Relaxed structures: Ba2ZnO3

Films of Ba2ZnO3 with (001) faces were cut to different thicknesses. Each has the bulk's composition, and bare surfaces. The in-plane lattice was held at the bulk's, and all atoms relaxed.

Ba2ZnO3 (C2/c), relaxed in PBEsol (VASP):
{"group": "C2/c", "cell": {"a": 5.807, "b": 11.282, "c": 12.462, "beta": 93.51}, "sites": [["Ba", "8f", 0.2328, 0.2052, 0.3472], ["Ba", "8f", 0.2397, 0.1038, 0.9247], ["O", "4e", 0, 0.0053, 0.25], ["O", "4e", 0, 0.403, 0.25], ["O", "8f", 0.179, 0.3282, 0.8676], ["O", "8f", 0.2247, 0.0992, 0.5335], ["Zn", "8f", 0.2279, 0.498, 0.8369]]}

The (001) surface of Ba2ZnO3 (C2/c), 6.2 Å film, relaxed in PBEsol (VASP):
12
Lattice="5.8137 0 0 -2.9069 5.6444 0 0 0 18.3856" pbc="T T F"
O -2.251 4.397 6.703
Ba 1.119 4.369 7.082
O 1.375 2.051 7.869
Zn 1.055 0.092 8.023
Ba 3.96 2.351 8.018
O 5.244 0.042 9.193
O -0.57 4.604 9.193
Zn 3.619 0.092 10.362
Ba 0.714 2.351 10.368
O 3.299 2.051 10.517
Ba 3.554 4.369 11.304
O 1.111 4.397 11.683

The (001) surface of Ba2ZnO3 (C2/c), 12.4 Å film, relaxed in PBEsol (VASP):
24
Lattice="5.8137 0 0 -2.9069 5.6444 0 0 0 24.6064" pbc="T T F"
O 3.554 4.35 6.689
Ba 1.109 4.298 7.033
O 1.4 1.994 7.869
Zn 1.036 0.067 7.983
Ba 3.956 2.356 8.096
O 5.188 0.019 9.133
O -0.579 4.558 9.161
Zn 3.576 0.019 10.25
Ba 0.71 2.307 10.431
O 3.308 1.956 10.666
Ba -2.226 4.494 11.346
O 0.854 4.538 11.873
O 0.533 1.106 12.733
Ba 3.613 1.151 13.26
O 3.892 3.688 13.94
Ba 0.677 3.338 14.176
Zn -2.189 5.626 14.357
O 1.966 1.086 15.445
O 2.012 5.625 15.474
Ba 3.245 3.288 16.51
Zn 0.351 5.578 16.623
O -0.013 3.65 16.738
Ba 0.278 1.347 17.574
O 3.646 1.295 17.918

The (001) surface of Ba2ZnO3 (C2/c), 18.7 Å film, relaxed in PBEsol (VASP):
36
Lattice="5.8137 0 0 -2.9069 5.6444 0 0 0 30.8271" pbc="T T F"
O 3.554 4.36 6.688
Ba 1.112 4.307 7.031
O 1.4 2.003 7.863
Zn 1.038 0.076 7.983
Ba 3.957 2.363 8.092
O 5.192 0.026 9.134
O -0.575 4.568 9.16
Zn 3.581 0.026 10.252
Ba 0.71 2.327 10.429
O 3.308 1.968 10.655
Ba -2.225 4.511 11.342
O 0.862 4.549 11.881
O 0.527 1.131 12.727
Ba 3.604 1.189 13.239
O -1.901 3.719 13.942
Ba 0.675 3.347 14.205
Zn -2.207 5.632 14.333
O 1.957 1.107 15.414
O 1.957 5.595 15.414
Zn 0.308 5.632 16.494
Ba 3.239 3.347 16.622
O 0.001 3.719 16.885
Ba 0.31 1.189 17.588
O 3.386 1.131 18.101
O 3.052 4.549 18.946
Ba 0.325 4.511 19.485
O 0.606 1.968 20.172
Ba 3.204 2.327 20.398
Zn 0.333 0.026 20.575
O 4.536 0.026 21.693
O -1.325 4.568 21.667
Ba -0.043 2.363 22.735
Zn 2.876 0.076 22.844
O 2.514 2.003 22.964
Ba 2.802 4.307 23.796
O 0.36 4.36 24.139
